Crystal record: Hf2InN (R-3m)

This crystal was built from Ti2InN (R-3m) by replacing Ti by Hf.

How was it computed?
The geometry is from r2SCAN (our DFT code, 500 eV cutoff) under symmetry constraints. Values from the hybrid HSE06 (our DFT code) follow a separate relaxation.

Computing times, on virtual CPUs of a shared AMD EPYC server
Method | k-points | One run
r2SCAN (our DFT code) | 14×14×14 | 1.9 min on 1 CPU
SCAN (VASP) | 14×14×14 | not given
HSE03 (our DFT code) | 11×11×11 | 86 s on 8 CPUs
HSE06 (our DFT code) | 11×11×11 | 70 s on 8 CPUs
One run is the wall time to compute the 4-atom cell from scratch, at fixed geometry with those k-points, plus any analysis of its bands, orbitals and charges, which differs between methods.

The plasma energy is the unscreened one, from the bands' slopes on the Fermi surface, which was sampled on a fine grid of its own, and not on the k-mesh. It is not the plasmon's energy, which is shifted by transitions between bands. Among metals that have been measured, Drude fits to optical data mostly come within 10% of such values for simple and noble metals. They are up to about 40% lower for transition metals and their compounds, and lower still for strongly correlated ones. The mean over directions is a root mean square. Spin-orbit coupling can matter with Hf: in tests on metals with 5d elements, it lowered the plasma energy by 5% typically and 17% at most. The resistivity is only the part that phonons cause in a perfect, ordered crystal, by the Boltzmann equation with harmonic phonons and no thermal expansion. In tests, half of 74 compounds measured 1.1 to 2 times r2SCAN's value, or 1.2 to 2.1 times PBEsol's, in part from their defects. A quarter measured more, carbides often several times as much, and a few about a third less than was computed. Spin-orbit coupling is left out, and can matter with Hf: in tests with Ta, W, Re, Ir and Pt, leaving it out put the resistivity 4 to 36% low. The mean over directions is the inverse of the mean conductivity, and is near a polycrystal's value. HSE06 tends to make a metal's bands too wide and its moments too large, so a GGA is often nearer to measurement.

Where are the atoms?
data_Hf2InN
_symmetry_space_group_name_H-M 'R-3m'
_symmetry_Int_Tables_number 166
_cell_length_a 3.226
_cell_length_b 3.226
_cell_length_c 22.319
_cell_angle_alpha 90
_cell_angle_beta 90
_cell_angle_gamma 120
loop_
_atom_site_label
_atom_site_fract_x
_atom_site_fract_y
_atom_site_fract_z
N1 0 0 0.5
Hf1 0 0 0.2228
In1 0 0 0

What is known of its stability?
At 0 K, r2SCAN finds no imaginary vibration in a supercell of 500 atoms.

What does the calculation predict?
Method | Formation energy (eV/atom) | Volume per atom (Å³) | Resistivity from phonons at 300 K (mean over directions), in μΩ cm | Drude plasma energy (mean over directions), in eV
r2SCAN | −1.093 | 16.76 | 24.0 | 4.28
HSE06 | −1.035 | 16.78 | n/a | n/a

It has no band gap in r2SCAN, and the states at the Fermi level are mainly Hf d. It has none in HSE03 or HSE06 either.